Crystal record: Ba2PrMn3O9 (P-3c1)

The starting structure is that of Sr2GdFe3O9 (C2/c), with Gd replaced by Pr, Fe replaced by Mn, and Sr replaced by Ba.

Method
VASP relaxed the atoms and the lattice in PBE+U, with PBE PAW potentials (O, Mn_pv, Ba_sv_GW, Pr_3), a 520 eV cutoff, Gaussian smearing of 0.05 eV, U = 3.9 eV on Mn d and 5×5×2 k-points along the computed cell's own vectors. r2SCAN was run once at that geometry, with no U, from the same starting spins. The spins are collinear and spin–orbit coupling is left out, so no moment has an orbital part. An atom's moment is the part within a sphere round it, so the atoms' moments needn't add up to the cell's. In a test, such moments on V to Ni lay typically 0.2 to 0.4 μB from measured ordered moments. In a test, a search of spin orders like the one below ended with antiparallel spins for three in four known antiferromagnets, and with parallel ones for seven in eight ferromagnets.

Computing times, on virtual CPUs of a shared Intel Xeon server
Method | k-points | Work | Runs | Total CPU time
PBE+U (VASP) | 5×5×2 | 1 cell of 30 atoms, relaxed | 5 | 5.8 h
r2SCAN (VASP) | 5×5×2 | 1 cell of 30 atoms, fixed geometry | 1 | 82 min
A total includes any relaxation, mostly from another method's geometry, and further runs for band edges, spin states, other properties or references, whose cells and meshes can differ.

The 4f electrons of Pr are frozen in the core, as in Pr³⁺, so no computed moment includes theirs. By Hund's rules the free ion has 3.2 μB, from spin and orbit together, and a crystal's field can lower that. In a metal, r2SCAN tends to overstate moments. The PBE+U formation energy is against the pure elements, each relaxed by the same method but with no U on Mn. It includes the fitted corrections of Wang et al. (2021) that the Materials Project uses: −0.687 eV for each O and −1.668 eV for each Mn. In a test on known compounds, such values lay typically 0.05 eV per atom from measured enthalpies, and over 0.18 in one case of ten. It doesn't show whether the crystal is stable against other compounds.

Structure
The crystal is trigonal (P-3c1). Its 30-atom cell in POSCAR format:
Ba2PrMn3O9
1.0
4.863 -2.8077 0.0026
4.863 2.8077 0.0026
-0.0073 0 13.6318
O Mn Ba Pr
18 6 4 2
Direct
0.6434 0.6801 0.5904
0.9501 0.0499 0.25
0.3199 0.3566 0.9096
0.6801 0.6434 0.0904
0.0499 0.9501 0.75
0.3566 0.3199 0.4096
0.3566 0.8235 0.9096
0.6801 0.1765 0.5904
0.0499 0.5 0.25
0.8235 0.3199 0.9096
0.1765 0.6434 0.5904
0.5 0.9501 0.25
0.9501 0.5 0.75
0.3199 0.8235 0.4096
0.6434 0.1765 0.0904
0.5 0.0499 0.75
0.8235 0.3566 0.4096
0.1765 0.6801 0.0904
0.8333 0.8333 0.167
0.1667 0.1667 0.833
0.5 0.5 0.5
0.5 0.5 0
0.8333 0.8333 0.667
0.1667 0.1667 0.333
0.8333 0.8333 0.9178
0.1667 0.1667 0.5822
0.8333 0.8333 0.4178
0.1667 0.1667 0.0822
0.5 0.5 0.25
0.5 0.5 0.75

Spin moments in μB, without the 4f electrons of Pr, in the same order of atoms:
PBE+U: −0.10 −0.10 −0.10 −0.10 −0.10 −0.10 −0.10 −0.10 −0.10 −0.10 −0.10 −0.10 −0.10 −0.10 −0.10 −0.10 −0.10 −0.10 3.51 3.51 3.63 3.63 3.51 3.51 0.00 0.00 0.00 0.00 0.02 0.02
r2SCAN: 0.00 −0.02 0.00 0.00 −0.02 0.00 0.00 0.00 −0.02 0.00 0.00 −0.02 −0.02 0.00 0.00 −0.02 0.00 0.00 3.21 3.21 3.33 3.33 3.21 3.21 0.00 0.00 0.00 0.00 0.02 0.02

Results
Net spin moment of the 30-atom cell, without the 4f electrons of Pr: PBE+U gives 20.00 μB, r2SCAN gives 20.00 μB
Formation energy: PBE+U gives −2.602 eV/atom
Volume: PBE+U gives 12.41 Å³ per atom

In PBE+U the state given has parallel spins, and no gap or one of under 0.1 eV. Its spins started with sizes of 5 μB on Mn. The crystal was first relaxed from a start with parallel spins, and two other patterns of signs were then tried at that geometry. The first state is the one given. The nearest other had antiparallel spins that don't cancel, with a net moment of 14.00 μB for this cell, and lay 67 meV per atom of Mn above it. An order that wasn't tried may lie lower. The relaxation kept the symmetry of the atoms and their starting spins. Any distortions of under 0.02 Å were then averaged out. The crystal started in the space group C2/c and ended in P-3c1.